Magnetic moments of La3Rh6Co2B6 (Fmmm)

The starting structure is that of Sr3Rh8B6 (Fmmm), with the Rh on one of its sites replaced by Co, and Sr replaced by La.

Method
VASP relaxed the atoms and the lattice in PBE, with PBE PAW potentials (B, Co, Rh_pv, La), a 520 eV cutoff, Gaussian smearing of 0.1 eV and 6×6×6 k-points along the computed cell's own vectors. The spins are collinear and spin–orbit coupling is left out, so no moment has an orbital part. An atom's moment is the part within a sphere round it, so the atoms' moments needn't add up to the cell's.

Computing times, on virtual CPUs of a shared Intel Xeon server
Method | k-points | Work | Runs | Total CPU time
PBE (VASP) | 6×6×6 | 1 cell of 17 atoms, relaxed | 4 | 3 h
A total includes any relaxation, mostly from another method's geometry, and further runs for band edges, spin states, other properties or references, whose cells and meshes can differ.

The PBE formation energy is against the pure elements, each relaxed by the same method, and has no fitted corrections. In a test on known compounds, such values lay typically 0.05 eV per atom from measured enthalpies, and over 0.18 in one case of ten. It doesn't show whether the crystal is stable against other compounds.

Results
Property | Method and value
Net spin moment of the 17-atom cell | PBE gives 0.00 μB
Formation energy | PBE gives −0.624 eV/atom
Volume | PBE gives 13.55 Å³ per atom

In PBE the state given has no atom with a moment of 0.1 μB or more, and no gap or one of under 0.1 eV. Its spins started with sizes of 2.5 μB on Co. The crystal was first relaxed from a start with parallel spins, and one other pattern of signs was then tried at that geometry. That ended with much the same moments as the first. An order that wasn't tried may lie lower. The relaxation kept the symmetry of the atoms and their starting spins. Any distortions of under 0.02 Å were then averaged out.

Structure
The crystal is orthorhombic (Fmmm). Its 17-atom cell in fractional coordinates:
a, b, c = 5.49, 5.644, 8.938 Å; α, β, γ = 81.41°, 107.89°, 119.1°
B 0.9904 0.3344 0.6464
B 0.0096 0.6656 0.3536
B 0.1644 0.3287 0
B 0.656 0.6656 0.6464
B 0.344 0.3344 0.3536
B 0.8356 0.6713 0
Co 0.75 0.5 0.5
Co 0.25 0.5 0.5
Rh 0.4124 0.5 0.8249
Rh 0.9097 0 0.8195
Rh 0.9124 0.5 0.8249
Rh 0.0876 0.5 0.1751
Rh 0.5876 0.5 0.1751
Rh 0.0903 0 0.1805
La 0.3137 0 0.6275
La 0.5 0 0
La 0.6863 0 0.3725

Spin moments in μB, in the same order of atoms:
PBE: 0.00 0.00 0.00 0.00 0.00 0.00 0.00 0.00 0.00 0.00 0.00 0.00 0.00 0.00 0.00 0.00 0.00